Relaxed structures: Ti4PdPt3Sn4

In Ti4PdPt3Sn4, a fraction x of the Sn atoms was replaced by Si. Every composition used one cell of 12 atoms with 4 of these sites, and the atoms and the lattice relaxed.

Ti4PdPt3Sn4 (P-43m), relaxed in rSCAN (VASP):
{"group": "P-43m", "cell": {"a": 6.181}, "sites": [["Pd", "1b", 0.5, 0.5, 0.5], ["Pt", "3d", 0, 0, 0.5], ["Sn", "4e", 0.2524, 0.2524, 0.7476], ["Ti", "4e", 0.2484, 0.2484, 0.2484]]}

Ti4PdPt3Sn3Si (R3m), relaxed in PBEsol (GPAW):
{"group": "R3m", "cell": {"a": 8.578, "c": 10.524}, "sites": [["Pd", "3a", 0, 0, 0.2608], ["Pt", "9b", 0.0137, 0.5069, 0.2464], ["Si", "3a", 0, 0, 0.4997], ["Sn", "9b", 0.1684, 0.3368, 0.8336], ["Ti", "3a", 0, 0, 0.9982], ["Ti", "9b", 0.1672, 0.3343, 0.3337]]}

Ti4PdPt3Sn3Si (R3m), relaxed in rSCAN (VASP):
{"group": "R3m", "cell": {"a": 8.623, "c": 10.586}, "sites": [["Pd", "3a", 0, 0, 0.2604], ["Pt", "9b", 0.0136, 0.5068, 0.2464], ["Si", "3a", 0, 0, 0.4999], ["Sn", "9b", 0.1683, 0.3366, 0.8334], ["Ti", "3a", 0, 0, 0.9985], ["Ti", "9b", 0.1671, 0.3342, 0.3339]]}

Ti4PdPt3Sn2Si2 (Cmm2), relaxed in PBEsol (GPAW):
{"group": "Cmm2", "cell": {"a": 8.449, "b": 8.469, "c": 6.017}, "sites": [["Pd", "2b", 0, 0.5, 0.7682], ["Pt", "2a", 0, 0, 0.7678], ["Pt", "4c", 0.25, 0.25, 0.2318], ["Si", "4e", 0, 0.25, 0.9991], ["Sn", "4d", 0.2476, 0.5, 0.5013], ["Ti", "4d", 0.2497, 0.5, 0], ["Ti", "4e", 0, 0.2492, 0.4999]]}

Ti4PdPt3Sn2Si2 (Cmm2), relaxed in rSCAN (VASP):
{"group": "Cmm2", "cell": {"a": 8.49, "b": 8.515, "c": 6.049}, "sites": [["Pd", "2b", 0, 0.5, 0.7682], ["Pt", "2a", 0, 0, 0.7673], ["Pt", "4c", 0.25, 0.25, 0.2321], ["Si", "4e", 0, 0.2497, 0.9992], ["Sn", "4d", 0.2473, 0.5, 0.5014], ["Ti", "4d", 0.2499, 0.5, 0.0004], ["Ti", "4e", 0, 0.2488, 0.4992]]}

Ti4PdPt3SnSi3 (R3m), relaxed in PBEsol (GPAW):
{"group": "R3m", "cell": {"a": 8.373, "c": 10.234}, "sites": [["Pd", "3a", 0, 0, 0.2422], ["Pt", "9b", 0.172, 0.344, 0.5861], ["Si", "9b", 0, 0.5, 0.5004], ["Sn", "3a", 0, 0, 0.4984], ["Ti", "3a", 0, 0, 0.0011], ["Ti", "9b", 0.0005, 0.5003, 0.9996]]}

Ti4PdPt3SnSi3 (R3m), relaxed in rSCAN (VASP):
{"group": "R3m", "cell": {"a": 8.413, "c": 10.277}, "sites": [["Pd", "3a", 0, 0, 0.7425], ["Pt", "9b", 0.172, 0.344, 0.0861], ["Si", "9b", 0.001, 0.5005, 0.0003], ["Sn", "3a", 0, 0, 0.9989], ["Ti", "3a", 0, 0, 0.5018], ["Ti", "9b", 0.0013, 0.5006, 0.4992]]}

Ti4PdPt3Si4 (P-43m), relaxed in r2SCAN (VASP):
{"group": "P-43m", "cell": {"a": 5.864}, "sites": [["Pd", "1b", 0.5, 0.5, 0.5], ["Pt", "3d", 0, 0, 0.5], ["Si", "4e", 0.2495, 0.2495, 0.7505], ["Ti", "4e", 0.2515, 0.2515, 0.2515]]}

Ti4PdPt3Si4 (P-43m), relaxed in rSCAN (VASP):
{"group": "P-43m", "cell": {"a": 5.861}, "sites": [["Pd", "1b", 0.5, 0.5, 0.5], ["Pt", "3d", 0, 0, 0.5], ["Si", "4e", 0.2496, 0.2496, 0.7504], ["Ti", "4e", 0.2514, 0.2514, 0.2514]]}
